YW2Si2C (P4/mmm)

This crystal was built from YMo2Si2C (P4/mmm) by replacing Mo by W.

r2SCAN: meta-GGA DFT (our DFT code), gave the structure
PBEsol: plane-wave DFT (our DFT code), relaxed for itself

Computing times, on virtual CPUs of a shared AMD EPYC server
Method | k-points | One run
r2SCAN (our DFT code) | 8×8×7 | 34 s on 1 CPU
PBEsol (our DFT code) | 8×8×7 | 19 s on 1 CPU
rSCAN (VASP) | 8×8×7 | not given
SCAN+rVV10 (VASP) | 8×8×7 | not given
HSE06 (our DFT code) | 7×7×6 | 47 s on 2 CPUs
HISS (our DFT code) | 7×7×6 | 45 s on 2 CPUs
One run is the wall time to compute the 6-atom cell from scratch, at fixed geometry with those k-points, plus any analysis of its bands, orbitals and charges, which differs between methods.

The formation energy's elemental references include diamond-cubic C. The plasma energy is the unscreened one, from the bands' slopes on the Fermi surface, which was sampled on a fine grid of its own, and not on the k-mesh. It is not the plasmon's energy, which is shifted by transitions between bands. Among metals that have been measured, Drude fits to optical data mostly come within 10% of such values for simple and noble metals. They are up to about 40% lower for transition metals and their compounds, and lower still for strongly correlated ones. The mean over directions is a root mean square. Spin-orbit coupling can matter with W: in tests on metals with 5d elements, it lowered the plasma energy by 5% typically and 17% at most. The resistivity is only the part that phonons cause in a perfect, ordered crystal, by the Boltzmann equation with harmonic phonons and no thermal expansion. In tests, half of 74 compounds measured 1.1 to 2 times r2SCAN's value, or 1.2 to 2.1 times PBEsol's, in part from their defects. A quarter measured more, carbides often several times as much, and a few about a third less than was computed. Spin-orbit coupling is left out, and can matter with W: in tests with Ta, W, Re, Ir and Pt, leaving it out put the resistivity 4 to 36% low. The mean over directions is the inverse of the mean conductivity, and is near a polycrystal's value.

The crystal is tetragonal (P4/mmm). Its primitive cell in POSCAR format:
YW2Si2C
1.0
4.1979 0 0
0 4.1979 0
0 0 5.3083
C Si Y W
1 2 1 2
Direct
0 0 0.5
0.5 0.5 0.2195
0.5 0.5 0.7805
0 0 0
0 0.5 0.5
0.5 0 0.5

Method | Formation energy (eV/atom) | Volume per atom (Å³) | Resistivity from phonons at 300 K (mean over directions), in μΩ cm | Drude plasma energy (mean over directions), in eV
r2SCAN | −0.402 | 15.59 | 43.0 | 4.32
PBEsol | −0.420 | 15.35 | 40.6 | 4.23

It has no band gap in r2SCAN. It has none in HSE06 or HISS either.

At 0 K, r2SCAN finds no imaginary vibration in a supercell of 108 atoms.